Relaxed structures: ScInO3

In ScInO3, every Sc atom was replaced by Al or Ga. Each began in the structure of ScInO3, and the atoms and the lattice relaxed within its symmetry.

AlInO3 (R3c), held on the lattice of ScInO3, relaxed in PBEsol (VASP):
{"group": "R3c", "cell": {"a": 5.41, "c": 14.437}, "sites": [["Al", "6a", 0, 0, 0.1429], ["In", "6a", 0, 0, 0.3599], ["O", "18b", 0.0094, 0.389, 0.4158]]}
